Relaxed structures: Co2SiO4

One point defect at a time was put into Co2SiO4: Si vacancy; Co vacancy; Si-on-Co antisite. The perfect cell has 28 atoms. Its lattice was held, and the atoms relaxed.

Co2SiO4 (Fd-3m), spin-polarized, relaxed in PBE (VASP):
{"group": "Fd-3m", "origin": 2, "cell": {"a": 8.157}, "sites": [["Co", "16c", 0, 0, 0], ["O", "32e", 0.0073, 0.0073, 0.7427], ["Si", "8b", 0.125, 0.125, 0.625]]}

A neutral Si vacancy in Co2SiO4 (Fd-3m), 28-atom cell, spin-polarized, relaxed in PBE (VASP):
{"group": "P-4m2", "cell": {"a": 5.768, "c": 8.157}, "sites": [["Co", "4j", 0, 0.2384, 0.109], ["Co", "4k", 0.2415, 0.5, 0.3653], ["O", "4j", 0, 0.2725, 0.8533], ["O", "4j", 0, 0.2935, 0.3461], ["O", "4k", 0.2437, 0.5, 0.6101], ["O", "4k", 0.2674, 0.5, 0.1208], ["Si", "1b", 0.5, 0.5, 0], ["Si", "2g", 0, 0.5, 0.7289]]}

A neutral Co vacancy in Co2SiO4 (Fd-3m), 28-atom cell, spin-polarized, relaxed in PBE (VASP):
{"group": "P2/m", "cell": {"a": 5.768, "b": 5.768, "c": 8.157, "beta": 90.0}, "sites": [["Co", "1a", 0, 0, 0], ["Co", "1d", 0.5, 0, 0], ["Co", "1f", 0, 0.5, 0.5], ["Co", "4o", 0.2638, 0.2543, 0.2607], ["O", "2m", 0.0056, 0, 0.7462], ["O", "2m", 0.4769, 0, 0.7403], ["O", "2n", 0.0148, 0.5, 0.7585], ["O", "2n", 0.4916, 0.5, 0.7686], ["O", "4o", 0.2367, 0.2344, 0.5042], ["O", "4o", 0.2479, 0.2616, 0.9962], ["Si", "2m", 0.2384, 0, 0.6203], ["Si", "2n", 0.2514, 0.5, 0.8772]]}

A neutral Si-on-Co antisite in Co2SiO4 (Fd-3m), 28-atom cell, spin-polarized, relaxed in PBE (VASP):
28
Lattice="0 -4.0786 -4.0786 0 -4.0786 4.0786 -8.1571 0 0" pbc="T T T"
O -3.554 -5.014 -3.142
Co -0.862 -5.148 -3.008
Co -7.256 -3.141 -3.03
O -1.207 -2.991 -2.984
O -6.866 -5.208 -2.947
Si -6.013 -6.195 -1.961
Co -2.919 -5.107 -1.206
O -3.073 -3.005 -1.072
O -1.207 -1.093 -1.086
O -3.161 -7.17 -0.985
Co -0.972 -7.189 -0.966
O -7.006 -7.112 -1.043
O -7.187 -3.121 -0.956
Co -5.142 -3.032 -1.045
O -5.119 -5.17 -0.866
O -0.847 -5.084 -0.894
Co -7.256 -1.047 -0.936
Si -4.212 -8.054 -0.102
Si -8.058 -4.106 0.029
O -5.1 -6.938 0.91
Si -5.089 -5.077 1
O -6.943 -5.04 0.962
O -0.847 -3.183 1.007
Co -2.919 -2.871 1.03
O -3.249 -5.139 1.062
O -5.119 -3.211 1.093
Si -2.169 -6.11 2.033
O -5.1 -4.987 2.861
